Relaxed structures: Hf2Zr2CN3

In Hf2Zr2CN3, every Hf atom was replaced by Ti or Nb. Each began in the structure of Hf2Zr2CN3, and the atoms and the lattice relaxed within its symmetry.

Hf2Zr2CN3 (R-3m), relaxed in vdW-DF-cx (VASP):
{"group": "R-3m", "cell": {"a": 3.229, "c": 31.644}, "sites": [["C", "3a", 0, 0, 0], ["Hf", "6c", 0, 0, 0.1259], ["N", "3b", 0, 0, 0.5], ["N", "6c", 0, 0, 0.2468], ["Zr", "6c", 0, 0, 0.375]]}

Hf2Zr2CN3 (R-3m), relaxed in LAK (VASP):
{"group": "R-3m", "cell": {"a": 3.264, "c": 32.082}, "sites": [["C", "3a", 0, 0, 0], ["Hf", "6c", 0, 0, 0.1259], ["N", "3b", 0, 0, 0.5], ["N", "6c", 0, 0, 0.2459], ["Zr", "6c", 0, 0, 0.3744]]}

Hf2Zr2CN3 (R-3m), relaxed in rev-vdW-DF2 (CP2K):
{"group": "R-3m", "cell": {"a": 3.235, "c": 31.688}, "sites": [["C", "3a", 0, 0, 0], ["Hf", "6c", 0, 0, 0.1257], ["N", "3b", 0, 0, 0.5], ["N", "6c", 0, 0, 0.2462], ["Zr", "6c", 0, 0, 0.3748]]}

Ti2Zr2CN3 (R-3m), relaxed in r2SCAN (VASP):
{"group": "R-3m", "cell": {"a": 3.16, "c": 30.692}, "sites": [["C", "3a", 0, 0, 0], ["N", "3b", 0, 0, 0.5], ["N", "6c", 0, 0, 0.2437], ["Ti", "6c", 0, 0, 0.1288], ["Zr", "6c", 0, 0, 0.3776]]}

Ti2Zr2CN3 (R-3m), relaxed in PBEsol (Quantum ESPRESSO):
{"group": "R-3m", "cell": {"a": 3.134, "c": 30.426}, "sites": [["C", "3a", 0, 0, 0], ["N", "3b", 0, 0, 0.5], ["N", "6c", 0, 0, 0.2436], ["Ti", "6c", 0, 0, 0.1289], ["Zr", "6c", 0, 0, 0.3778]]}

Ti2Zr2CN3 (R-3m), relaxed in vdW-DF-cx (VASP):
{"group": "R-3m", "cell": {"a": 3.145, "c": 30.512}, "sites": [["C", "3a", 0, 0, 0], ["N", "3b", 0, 0, 0.5], ["N", "6c", 0, 0, 0.2436], ["Ti", "6c", 0, 0, 0.1289], ["Zr", "6c", 0, 0, 0.3778]]}

Ti2Zr2CN3 (R-3m), relaxed in rev-vdW-DF2 (CP2K):
{"group": "R-3m", "cell": {"a": 3.153, "c": 30.611}, "sites": [["C", "3a", 0, 0, 0], ["N", "3b", 0, 0, 0.5], ["N", "6c", 0, 0, 0.2437], ["Ti", "6c", 0, 0, 0.1288], ["Zr", "6c", 0, 0, 0.3777]]}

Nb2Zr2CN3 (R-3m), unstable to distortion according to a learned potential, relaxed in PBEsol (Quantum ESPRESSO):
{"group": "R-3m", "cell": {"a": 3.189, "c": 30.9}, "sites": [["C", "3a", 0, 0, 0], ["N", "3b", 0, 0, 0.5], ["N", "6c", 0, 0, 0.2452], ["Nb", "6c", 0, 0, 0.1284], ["Zr", "6c", 0, 0, 0.3763]]}

Nb2Zr2CN3 (R-3m), unstable to distortion according to a learned potential, relaxed in vdW-DF-cx (VASP):
{"group": "R-3m", "cell": {"a": 3.199, "c": 30.977}, "sites": [["C", "3a", 0, 0, 0], ["N", "3b", 0, 0, 0.5], ["N", "6c", 0, 0, 0.2452], ["Nb", "6c", 0, 0, 0.1284], ["Zr", "6c", 0, 0, 0.3763]]}

Nb2Zr2CN3 (R-3m), unstable to distortion according to a learned potential, relaxed in LAK (VASP):
{"group": "R-3m", "cell": {"a": 3.248, "c": 31.366}, "sites": [["C", "3a", 0, 0, 0], ["N", "3b", 0, 0, 0.5], ["N", "6c", 0, 0, 0.2451], ["Nb", "6c", 0, 0, 0.1295], ["Zr", "6c", 0, 0, 0.3757]]}

Nb2Zr2CN3 (R-3m), unstable to distortion according to a learned potential, relaxed in rev-vdW-DF2 (CP2K):
{"group": "R-3m", "cell": {"a": 3.211, "c": 31.073}, "sites": [["C", "3a", 0, 0, 0], ["N", "3b", 0, 0, 0.5], ["N", "6c", 0, 0, 0.2453], ["Nb", "6c", 0, 0, 0.1285], ["Zr", "6c", 0, 0, 0.3761]]}

Ti2Zr2CN3 (R-3m), held on the lattice of Hf2Zr2CN3, relaxed in r2SCAN (VASP):
{"group": "R-3m", "cell": {"a": 3.24, "c": 31.805}, "sites": [["C", "3a", 0, 0, 0], ["N", "3b", 0, 0, 0.5], ["N", "6c", 0, 0, 0.2444], ["Ti", "6c", 0, 0, 0.1288], ["Zr", "6c", 0, 0, 0.3771]]}

Ti2Zr2CN3 (R-3m), held on the lattice of Hf2Zr2CN3, relaxed in PBEsol (Quantum ESPRESSO):
{"group": "R-3m", "cell": {"a": 3.222, "c": 31.575}, "sites": [["C", "3a", 0, 0, 0], ["N", "3b", 0, 0, 0.5], ["N", "6c", 0, 0, 0.2443], ["Ti", "6c", 0, 0, 0.1288], ["Zr", "6c", 0, 0, 0.3773]]}

Ti2Zr2CN3 (R-3m), held on the lattice of Hf2Zr2CN3, relaxed in vdW-DF-cx (VASP):
{"group": "R-3m", "cell": {"a": 3.229, "c": 31.644}, "sites": [["C", "3a", 0, 0, 0], ["N", "3b", 0, 0, 0.5], ["N", "6c", 0, 0, 0.2443], ["Ti", "6c", 0, 0, 0.1289], ["Zr", "6c", 0, 0, 0.3774]]}

Ti2Zr2CN3 (R-3m), held on the lattice of Hf2Zr2CN3, relaxed in rev-vdW-DF2 (CP2K):
{"group": "R-3m", "cell": {"a": 3.235, "c": 31.683}, "sites": [["C", "3a", 0, 0, 0], ["N", "3b", 0, 0, 0.5], ["N", "6c", 0, 0, 0.2444], ["Ti", "6c", 0, 0, 0.1288], ["Zr", "6c", 0, 0, 0.3772]]}
